Relaxed structures: CaCo2In9

In CaCo2In9, one Co atom in 6 was replaced by Fe or Rh. All runs used one cell of 36 atoms, in which the atoms and the lattice relaxed.

CaCo2In9 (P6/mmm), relaxed in r2SCAN (our DFT code):
{"group": "P6/mmm", "cell": {"a": 8.699, "c": 4.17}, "sites": [["Ca", "1a", 0, 0, 0], ["Co", "2c", "1/3", "2/3", 0], ["In", "3f", 0, 0.5, 0], ["In", "6m", 0.2067, 0.4134, 0.5]]}

CaCo2In9 (P6/mmm), relaxed in PBEsol (our DFT code):
{"group": "P6/mmm", "cell": {"a": 8.669, "c": 4.113}, "sites": [["Ca", "1a", 0, 0, 0], ["Co", "2c", "1/3", "2/3", 0], ["In", "3f", 0, 0.5, 0], ["In", "6m", 0.2061, 0.4122, 0.5]]}

CaCo2In9 (P6/mmm), relaxed in vdW-DF3-opt2 (Quantum ESPRESSO):
{"group": "P6/mmm", "cell": {"a": 8.731, "c": 4.139}, "sites": [["Ca", "1a", 0, 0, 0], ["Co", "2c", "1/3", "2/3", 0], ["In", "3f", 0, 0.5, 0], ["In", "6m", 0.2051, 0.4102, 0.5]]}

CaCo2In9 (P6/mmm), relaxed in r2SCAN+rVV10 (our DFT code):
{"group": "P6/mmm", "cell": {"a": 8.662, "c": 4.138}, "sites": [["Ca", "1a", 0, 0, 0], ["Co", "2c", "1/3", "2/3", 0], ["In", "3f", 0, 0.5, 0], ["In", "6m", 0.2063, 0.4126, 0.5]]}

CaCo2In9 (P6/mmm), relaxed in HSE06 (our DFT code):
{"group": "P6/mmm", "cell": {"a": 8.7, "c": 4.147}, "sites": [["Ca", "1a", 0, 0, 0], ["Co", "2c", "1/3", "2/3", 0], ["In", "3f", 0, 0.5, 0], ["In", "6m", 0.2072, 0.4144, 0.5]]}

Fe substituting for Co in CaCo2In9 (P6/mmm), 1 in 6, relaxed in r2SCAN (our DFT code):
{"group": "R32", "cell": {"a": 15.085, "c": 12.489}, "sites": [["Ca", "9d", 0, 0.6649, 0], ["Co", "6c", 0, 0, 0.3341], ["Co", "9d", 0, 0.3334, 0], ["Fe", "3a", 0, 0, 0], ["In", "9d", 0, 0.167, 0], ["In", "9e", 0, 0.4605, 0.5], ["In", "9e", 0, 0.8739, 0.5], ["In", "18f", 0.0001, 0.8737, 0.8342], ["In", "18f", 0.0003, 0.1668, 0.3326], ["In", "18f", 0.0004, 0.4601, 0.1668]]}

Fe substituting for Co in CaCo2In9 (P6/mmm), 1 in 6, relaxed in PBEsol (our DFT code):
{"group": "R32", "cell": {"a": 15.03, "c": 12.32}, "sites": [["Ca", "9e", 0, 0.6655, 0.5], ["Co", "6c", 0, 0, 0.1663], ["Co", "9e", 0, 0.3335, 0.5], ["Fe", "3b", 0, 0, 0.5], ["In", "9d", 0, 0.4609, 0], ["In", "9d", 0, 0.8734, 0], ["In", "9e", 0, 0.1671, 0.5], ["In", "18f", 0.0001, 0.8731, 0.3342], ["In", "18f", 0.0004, 0.4606, 0.6669], ["In", "18f", 0.0004, 0.1669, 0.8327]]}

Fe substituting for Co in CaCo2In9 (P6/mmm), 1 in 6, relaxed in vdW-DF3-opt2 (Quantum ESPRESSO):
{"group": "R32", "cell": {"a": 15.136, "c": 12.4}, "sites": [["Ca", "9e", 0, 0.6651, 0.5], ["Co", "6c", 0, 0, 0.1662], ["Co", "9e", 0, 0.3336, 0.5], ["Fe", "3b", 0, 0, 0.5], ["In", "9d", 0, 0.462, 0], ["In", "9d", 0, 0.8724, 0], ["In", "9e", 0, 0.1671, 0.5], ["In", "18f", 0.0001, 0.8722, 0.3342], ["In", "18f", 0.0004, 0.4617, 0.667], ["In", "18f", 0.0005, 0.1669, 0.8327]]}

Fe substituting for Co in CaCo2In9 (P6/mmm), 1 in 6, relaxed in r2SCAN+rVV10 (our DFT code):
{"group": "R32", "cell": {"a": 15.021, "c": 12.396}, "sites": [["Ca", "9e", 0, 0.6643, 0.5], ["Co", "6c", 0, 0, 0.166], ["Co", "9e", 0, 0.3335, 0.5], ["Fe", "3b", 0, 0, 0.5], ["In", "9d", 0, 0.461, 0], ["In", "9d", 0, 0.8735, 0], ["In", "9e", 0, 0.167, 0.5], ["In", "18f", 0.0001, 0.8732, 0.3342], ["In", "18f", 0.0003, 0.1668, 0.8327], ["In", "18f", 0.0004, 0.4605, 0.6668]]}

Fe substituting for Co in CaCo2In9 (P6/mmm), 1 in 6, relaxed in HSE06 (our DFT code):
{"group": "R32", "cell": {"a": 15.084, "c": 12.428}, "sites": [["Ca", "9e", 0, 0.6626, 0.5], ["Co", "6c", 0, 0, 0.1656], ["Co", "9e", 0, 0.3332, 0.5], ["Fe", "3b", 0, 0, 0.5], ["In", "9d", 0, 0.4603, 0], ["In", "9d", 0, 0.8746, 0], ["In", "9e", 0, 0.1667, 0.5], ["In", "18f", 0, 0.8742, 0.3343], ["In", "18f", 0.0002, 0.1667, 0.8325], ["In", "18f", 0.0005, 0.4594, 0.6668]]}

Rh substituting for Co in CaCo2In9 (P6/mmm), 1 in 6, relaxed in r2SCAN (our DFT code):
{"group": "R32", "cell": {"a": 15.125, "c": 12.515}, "sites": [["Ca", "9e", 0, 0.6724, 0.5], ["Co", "6c", 0, 0, 0.1675], ["Co", "9e", 0, 0.3359, 0.5], ["In", "9d", 0, 0.4589, 0], ["In", "9d", 0, 0.8738, 0], ["In", "9e", 0, 0.1713, 0.5], ["In", "18f", 0, 0.8714, 0.3317], ["In", "18f", 0.0001, 0.1662, 0.8332], ["In", "18f", 0.0011, 0.461, 0.6658], ["Rh", "3b", 0, 0, 0.5]]}

Rh substituting for Co in CaCo2In9 (P6/mmm), 1 in 6, relaxed in PBEsol (our DFT code):
{"group": "R32", "cell": {"a": 15.074, "c": 12.339}, "sites": [["Ca", "9e", 0, 0.6695, 0.5], ["Co", "6c", 0, 0, 0.1675], ["Co", "9e", 0, 0.3359, 0.5], ["In", "9d", 0, 0.4597, 0], ["In", "9d", 0, 0.8733, 0], ["In", "9e", 0, 0.1713, 0.5], ["In", "18f", 0, 0.8707, 0.668], ["In", "18f", 0.0001, 0.1662, 0.8329], ["In", "18f", 0.0012, 0.4615, 0.666], ["Rh", "3b", 0, 0, 0.5]]}

Rh substituting for Co in CaCo2In9 (P6/mmm), 1 in 6, relaxed in vdW-DF3-opt2 (Quantum ESPRESSO):
{"group": "R32", "cell": {"a": 15.181, "c": 12.425}, "sites": [["Ca", "9e", 0, 0.6742, 0.5], ["Co", "6c", 0, 0, 0.1678], ["Co", "9e", 0, 0.3361, 0.5], ["In", "9d", 0, 0.4603, 0], ["In", "9d", 0, 0.8721, 0], ["In", "9e", 0, 0.1715, 0.5], ["In", "18f", 0.0001, 0.8699, 0.6682], ["In", "18f", 0.0002, 0.1662, 0.1668], ["In", "18f", 0.0012, 0.4627, 0.6655], ["Rh", "3b", 0, 0, 0.5]]}

Rh substituting for Co in CaCo2In9 (P6/mmm), 1 in 6, relaxed in r2SCAN+rVV10 (our DFT code):
{"group": "R32", "cell": {"a": 15.061, "c": 12.424}, "sites": [["Ca", "9d", 0, 0.6738, 0], ["Co", "6c", 0, 0, 0.3325], ["Co", "9d", 0, 0.3359, 0], ["In", "9d", 0, 0.1714, 0], ["In", "9e", 0, 0.4591, 0.5], ["In", "9e", 0, 0.8734, 0.5], ["In", "18f", 0, 0.8711, 0.1685], ["In", "18f", 0, 0.1662, 0.6667], ["In", "18f", 0.0011, 0.4614, 0.1657], ["Rh", "3a", 0, 0, 0]]}

Rh substituting for Co in CaCo2In9 (P6/mmm), 1 in 6, relaxed in HSE06 (our DFT code):
{"group": "R32", "cell": {"a": 15.127, "c": 12.457}, "sites": [["Ca", "9d", 0, 0.6743, 0], ["Co", "6c", 0, 0, 0.3328], ["Co", "9d", 0, 0.3358, 0], ["In", "9d", 0, 0.1713, 0], ["In", "9e", 0, 0.4581, 0.5], ["In", "9e", 0, 0.8742, 0.5], ["In", "18f", 0, 0.8722, 0.1687], ["In", "18f", 0.0002, 0.1663, 0.6665], ["In", "18f", 0.001, 0.4604, 0.1654], ["Rh", "3a", 0, 0, 0]]}
